Relaxed structures: IrRh5Pt4

The amount of Au in IrRh5Pt4 was varied, by putting it in place of one Rh atom (site 1 of 3) in cells of 40, 20 and 10 atoms. In each cell the atoms and the lattice relaxed.

IrRh5Pt4 (P4/mmm), relaxed in PBEsol (VASP):
{"group": "P4/mmm", "cell": {"a": 2.716, "c": 19.173}, "sites": [["Ir", "1d", 0.5, 0.5, 0.5], ["Pt", "2h", 0.5, 0.5, 0.1002], ["Pt", "2h", 0.5, 0.5, 0.3009], ["Rh", "1a", 0, 0, 0], ["Rh", "2g", 0, 0, 0.2], ["Rh", "2g", 0, 0, 0.4034]]}

IrRh5Pt4 (P4/mmm), relaxed in BEEF-vdW (VASP):
{"group": "P4/mmm", "cell": {"a": 2.765, "c": 19.545}, "sites": [["Ir", "1d", 0.5, 0.5, 0.5], ["Pt", "2h", 0.5, 0.5, 0.1003], ["Pt", "2h", 0.5, 0.5, 0.3013], ["Rh", "1a", 0, 0, 0], ["Rh", "2g", 0, 0, 0.2001], ["Rh", "2g", 0, 0, 0.404]]}

IrRh5Pt4 (P4/mmm), relaxed in optB88-vdW (SIESTA):
{"group": "P4/mmm", "cell": {"a": 2.759, "c": 19.482}, "sites": [["Ir", "1d", 0.5, 0.5, 0.5], ["Pt", "2h", 0.5, 0.5, 0.1003], ["Pt", "2h", 0.5, 0.5, 0.3012], ["Rh", "1a", 0, 0, 0], ["Rh", "2g", 0, 0, 0.2001], ["Rh", "2g", 0, 0, 0.404]]}

Au substituting for Rh (site 1 of 3) in IrRh5Pt4 (P4/mmm), 5% Au, relaxed in r2SCAN (VASP):
{"group": "I4/mmm", "cell": {"a": 5.465, "c": 38.91}, "sites": [["Au", "2a", 0, 0, 0], ["Ir", "8f", 0.25, 0.25, 0.25], ["Pt", "16m", 0.2476, 0.2476, 0.4487], ["Pt", "16m", 0.25, 0.25, 0.1511], ["Rh", "2b", 0, 0, 0.5], ["Rh", "4c", 0, 0.5, 0], ["Rh", "4e", 0, 0, 0.1006], ["Rh", "4e", 0, 0, 0.202], ["Rh", "4e", 0, 0, 0.2978], ["Rh", "4e", 0, 0, 0.3983], ["Rh", "8g", 0, 0.5, 0.1009], ["Rh", "8g", 0, 0.5, 0.2021]]}

Au substituting for Rh (site 1 of 3) in IrRh5Pt4 (P4/mmm), 5% Au, relaxed in PBEsol (VASP):
{"group": "I4/mmm", "cell": {"a": 5.429, "c": 38.625}, "sites": [["Au", "2a", 0, 0, 0], ["Ir", "8f", 0.25, 0.25, 0.25], ["Pt", "16m", 0.2477, 0.2477, 0.4488], ["Pt", "16m", 0.25, 0.25, 0.151], ["Rh", "2b", 0, 0, 0.5], ["Rh", "4c", 0, 0.5, 0], ["Rh", "4e", 0, 0, 0.1006], ["Rh", "4e", 0, 0, 0.2018], ["Rh", "4e", 0, 0, 0.298], ["Rh", "4e", 0, 0, 0.3984], ["Rh", "8g", 0, 0.5, 0.1009], ["Rh", "8g", 0, 0.5, 0.202]]}

Au substituting for Rh (site 1 of 3) in IrRh5Pt4 (P4/mmm), 5% Au, relaxed in BEEF-vdW (VASP):
{"group": "I4/mmm", "cell": {"a": 5.531, "c": 39.359}, "sites": [["Au", "2a", 0, 0, 0], ["Ir", "8f", 0.25, 0.25, 0.25], ["Pt", "16m", 0.2475, 0.2475, 0.4486], ["Pt", "16m", 0.2499, 0.2499, 0.1513], ["Rh", "2b", 0, 0, 0.5], ["Rh", "4c", 0, 0.5, 0], ["Rh", "4e", 0, 0, 0.1008], ["Rh", "4e", 0, 0, 0.2021], ["Rh", "4e", 0, 0, 0.2976], ["Rh", "4e", 0, 0, 0.3981], ["Rh", "8g", 0, 0.5, 0.1011], ["Rh", "8g", 0, 0.5, 0.2023]]}

Au substituting for Rh (site 1 of 3) in IrRh5Pt4 (P4/mmm), 10% Au, relaxed in r2SCAN (VASP):
{"group": "I4/mmm", "cell": {"a": 3.866, "c": 39.124}, "sites": [["Au", "2a", 0, 0, 0], ["Ir", "4d", 0, 0.5, 0.25], ["Pt", "8g", 0, 0.5, 0.0526], ["Pt", "8g", 0, 0.5, 0.1516], ["Rh", "2b", 0, 0, 0.5], ["Rh", "4e", 0, 0, 0.1022], ["Rh", "4e", 0, 0, 0.2023], ["Rh", "4e", 0, 0, 0.2975], ["Rh", "4e", 0, 0, 0.3983]]}

Au substituting for Rh (site 1 of 3) in IrRh5Pt4 (P4/mmm), 10% Au, relaxed in PBEsol (VASP):
{"group": "I4/mmm", "cell": {"a": 3.842, "c": 38.806}, "sites": [["Au", "2a", 0, 0, 0], ["Ir", "4d", 0, 0.5, 0.25], ["Pt", "8g", 0, 0.5, 0.0525], ["Pt", "8g", 0, 0.5, 0.1515], ["Rh", "2b", 0, 0, 0.5], ["Rh", "4e", 0, 0, 0.102], ["Rh", "4e", 0, 0, 0.2021], ["Rh", "4e", 0, 0, 0.2977], ["Rh", "4e", 0, 0, 0.3984]]}

Au substituting for Rh (site 1 of 3) in IrRh5Pt4 (P4/mmm), 10% Au, relaxed in BEEF-vdW (VASP):
{"group": "I4/mmm", "cell": {"a": 3.912, "c": 39.619}, "sites": [["Au", "2a", 0, 0, 0], ["Ir", "4d", 0, 0.5, 0.25], ["Pt", "8g", 0, 0.5, 0.0527], ["Pt", "8g", 0, 0.5, 0.1519], ["Rh", "2b", 0, 0, 0.5], ["Rh", "4e", 0, 0, 0.1024], ["Rh", "4e", 0, 0, 0.2025], ["Rh", "4e", 0, 0, 0.2974], ["Rh", "4e", 0, 0, 0.398]]}

Au substituting for Rh (site 1 of 3) in IrRh5Pt4 (P4/mmm), 20% Au, relaxed in r2SCAN (VASP):
10
Lattice="2.7443 0 0 0 2.7443 0 0 0 19.6826" pbc="T T T"
Au 0 0 0
Pt 1.372 1.372 2.174
Rh 0 0 4.069
Pt 1.372 1.372 6.007
Rh 0 0 7.986
Ir 1.372 1.372 9.841
Rh 0 0 11.696
Pt 1.372 1.372 13.675
Rh 0 0 15.614
Pt 1.372 1.372 17.509

Au substituting for Rh (site 1 of 3) in IrRh5Pt4 (P4/mmm), 20% Au, relaxed in PBEsol (VASP):
10
Lattice="2.7267 0 0 0 2.7267 0 0 0 19.5076" pbc="T T T"
Au 0 0 0
Pt 1.363 1.363 2.14
Rh 0 0 4.025
Pt 1.363 1.363 5.948
Rh 0 0 7.906
Ir 1.363 1.363 9.754
Rh 0 0 11.602
Pt 1.363 1.363 13.56
Rh 0 0 15.483
Pt 1.363 1.363 17.367

Au substituting for Rh (site 1 of 3) in IrRh5Pt4 (P4/mmm), 20% Au, relaxed in BEEF-vdW (VASP):
10
Lattice="2.7772 0 0 0 2.7772 0 0 0 19.9456" pbc="T T T"
Au 0 0 0
Pt 1.389 1.389 2.214
Rh 0 0 4.138
Pt 1.389 1.389 6.102
Rh 0 0 8.101
Ir 1.389 1.389 9.973
Rh 0 0 11.844
Pt 1.389 1.389 13.844
Rh 0 0 15.808
Pt 1.389 1.389 17.732

Au substituting for Rh (site 1 of 3) in IrRh5Pt4 (P4/mmm), 20% Au, relaxed in optB88-vdW (SIESTA):
10
Lattice="2.7697 0 0 0 2.7697 0 0 0 19.8804" pbc="T T T"
Au 0 0 0
Pt 1.385 1.385 2.208
Rh 0 0 4.123
Pt 1.385 1.385 6.079
Rh 0 0 8.073
Ir 1.385 1.385 9.94
Rh 0 0 11.808
Pt 1.385 1.385 13.802
Rh 0 0 15.757
Pt 1.385 1.385 17.672
